Relaxed structures: In2AsN

Hydrostatic pressure was applied to In2AsN. The atoms and the lattice relaxed at each pressure.

In2AsN (P4/mmm), relaxed in LDA (VASP):
{"group": "P4/mmm", "cell": {"a": 3.681, "c": 5.178}, "sites": [["As", "1c", 0.5, 0.5, 0], ["In", "1a", 0, 0, 0], ["In", "1d", 0.5, 0.5, 0.5], ["N", "1b", 0, 0, 0.5]]}

In2AsN (P4/mmm), relaxed in r2SCAN+SOC (our DFT code):
{"group": "P4/mmm", "cell": {"a": 3.723, "c": 5.227}, "sites": [["As", "1c", 0.5, 0.5, 0], ["In", "1a", 0, 0, 0], ["In", "1d", 0.5, 0.5, 0.5], ["N", "1b", 0, 0, 0.5]]}

In2AsN (P4/mmm), relaxed in HSE06 (our DFT code):
{"group": "P4/mmm", "cell": {"a": 3.705, "c": 5.236}, "sites": [["As", "1c", 0.5, 0.5, 0], ["In", "1a", 0, 0, 0], ["In", "1d", 0.5, 0.5, 0.5], ["N", "1b", 0, 0, 0.5]]}

In2AsN (P4/mmm), relaxed in AM05 (SIESTA):
{"group": "P4/mmm", "cell": {"a": 3.738, "c": 5.268}, "sites": [["As", "1c", 0.5, 0.5, 0], ["In", "1a", 0, 0, 0], ["In", "1d", 0.5, 0.5, 0.5], ["N", "1b", 0, 0, 0.5]]}

In2AsN (P4/mmm), at 2 GPa, relaxed in r2SCAN (our DFT code):
{"group": "P4/mmm", "cell": {"a": 3.7, "c": 5.196}, "sites": [["As", "1c", 0.5, 0.5, 0], ["In", "1a", 0, 0, 0], ["In", "1d", 0.5, 0.5, 0.5], ["N", "1b", 0, 0, 0.5]]}

In2AsN (P4/mmm), at 2 GPa, relaxed in PBEsol (our DFT code):
{"group": "P4/mmm", "cell": {"a": 3.686, "c": 5.186}, "sites": [["As", "1c", 0.5, 0.5, 0], ["In", "1a", 0, 0, 0], ["In", "1d", 0.5, 0.5, 0.5], ["N", "1b", 0, 0, 0.5]]}

In2AsN (P4/mmm), at 2 GPa, relaxed in r2SCAN+SOC (our DFT code):
{"group": "P4/mmm", "cell": {"a": 3.699, "c": 5.194}, "sites": [["As", "1c", 0.5, 0.5, 0], ["In", "1a", 0, 0, 0], ["In", "1d", 0.5, 0.5, 0.5], ["N", "1b", 0, 0, 0.5]]}

In2AsN (P4/mmm), at 2 GPa, relaxed in HSE06 (our DFT code):
{"group": "P4/mmm", "cell": {"a": 3.682, "c": 5.201}, "sites": [["As", "1c", 0.5, 0.5, 0], ["In", "1a", 0, 0, 0], ["In", "1d", 0.5, 0.5, 0.5], ["N", "1b", 0, 0, 0.5]]}

In2AsN (P4/mmm), at 4 GPa, relaxed in r2SCAN (our DFT code):
{"group": "P4/mmm", "cell": {"a": 3.677, "c": 5.166}, "sites": [["As", "1c", 0.5, 0.5, 0], ["In", "1a", 0, 0, 0], ["In", "1d", 0.5, 0.5, 0.5], ["N", "1b", 0, 0, 0.5]]}

In2AsN (P4/mmm), at 4 GPa, relaxed in PBEsol (our DFT code):
{"group": "P4/mmm", "cell": {"a": 3.664, "c": 5.154}, "sites": [["As", "1c", 0.5, 0.5, 0], ["In", "1a", 0, 0, 0], ["In", "1d", 0.5, 0.5, 0.5], ["N", "1b", 0, 0, 0.5]]}

In2AsN (P4/mmm), at 4 GPa, relaxed in r2SCAN+SOC (our DFT code):
{"group": "P4/mmm", "cell": {"a": 3.676, "c": 5.165}, "sites": [["As", "1c", 0.5, 0.5, 0], ["In", "1a", 0, 0, 0], ["In", "1d", 0.5, 0.5, 0.5], ["N", "1b", 0, 0, 0.5]]}

In2AsN (P4/mmm), at 4 GPa, relaxed in HSE06 (our DFT code):
{"group": "P4/mmm", "cell": {"a": 3.66, "c": 5.169}, "sites": [["As", "1c", 0.5, 0.5, 0], ["In", "1a", 0, 0, 0], ["In", "1d", 0.5, 0.5, 0.5], ["N", "1b", 0, 0, 0.5]]}

In2AsN (P4/mmm), at 6 GPa, relaxed in r2SCAN (our DFT code):
{"group": "P4/mmm", "cell": {"a": 3.657, "c": 5.139}, "sites": [["As", "1c", 0.5, 0.5, 0], ["In", "1a", 0, 0, 0], ["In", "1d", 0.5, 0.5, 0.5], ["N", "1b", 0, 0, 0.5]]}

In2AsN (P4/mmm), at 6 GPa, relaxed in PBEsol (our DFT code):
{"group": "P4/mmm", "cell": {"a": 3.643, "c": 5.124}, "sites": [["As", "1c", 0.5, 0.5, 0], ["In", "1a", 0, 0, 0], ["In", "1d", 0.5, 0.5, 0.5], ["N", "1b", 0, 0, 0.5]]}

In2AsN (P4/mmm), at 6 GPa, relaxed in r2SCAN+SOC (our DFT code):
{"group": "P4/mmm", "cell": {"a": 3.656, "c": 5.138}, "sites": [["As", "1c", 0.5, 0.5, 0], ["In", "1a", 0, 0, 0], ["In", "1d", 0.5, 0.5, 0.5], ["N", "1b", 0, 0, 0.5]]}

In2AsN (P4/mmm), at 6 GPa, relaxed in HSE06 (our DFT code):
{"group": "P4/mmm", "cell": {"a": 3.641, "c": 5.141}, "sites": [["As", "1c", 0.5, 0.5, 0], ["In", "1a", 0, 0, 0], ["In", "1d", 0.5, 0.5, 0.5], ["N", "1b", 0, 0, 0.5]]}

In2AsN (P4/mmm), at 8 GPa, relaxed in r2SCAN (our DFT code):
{"group": "P4/mmm", "cell": {"a": 3.638, "c": 5.113}, "sites": [["As", "1c", 0.5, 0.5, 0], ["In", "1a", 0, 0, 0], ["In", "1d", 0.5, 0.5, 0.5], ["N", "1b", 0, 0, 0.5]]}

In2AsN (P4/mmm), at 8 GPa, relaxed in PBEsol (our DFT code):
{"group": "P4/mmm", "cell": {"a": 3.624, "c": 5.097}, "sites": [["As", "1c", 0.5, 0.5, 0], ["In", "1a", 0, 0, 0], ["In", "1d", 0.5, 0.5, 0.5], ["N", "1b", 0, 0, 0.5]]}

In2AsN (P4/mmm), at 8 GPa, relaxed in LDA (VASP):
{"group": "P4/mmm", "cell": {"a": 3.601, "c": 5.061}, "sites": [["As", "1c", 0.5, 0.5, 0], ["In", "1a", 0, 0, 0], ["In", "1d", 0.5, 0.5, 0.5], ["N", "1b", 0, 0, 0.5]]}

In2AsN (P4/mmm), at 8 GPa, relaxed in r2SCAN+SOC (our DFT code):
{"group": "P4/mmm", "cell": {"a": 3.637, "c": 5.112}, "sites": [["As", "1c", 0.5, 0.5, 0], ["In", "1a", 0, 0, 0], ["In", "1d", 0.5, 0.5, 0.5], ["N", "1b", 0, 0, 0.5]]}

In2AsN (P4/mmm), at 8 GPa, relaxed in HSE06 (our DFT code):
{"group": "P4/mmm", "cell": {"a": 3.623, "c": 5.114}, "sites": [["As", "1c", 0.5, 0.5, 0], ["In", "1a", 0, 0, 0], ["In", "1d", 0.5, 0.5, 0.5], ["N", "1b", 0, 0, 0.5]]}

In2AsN (P4/mmm), at 8 GPa, relaxed in AM05 (SIESTA):
{"group": "P4/mmm", "cell": {"a": 3.643, "c": 5.13}, "sites": [["As", "1c", 0.5, 0.5, 0], ["In", "1a", 0, 0, 0], ["In", "1d", 0.5, 0.5, 0.5], ["N", "1b", 0, 0, 0.5]]}
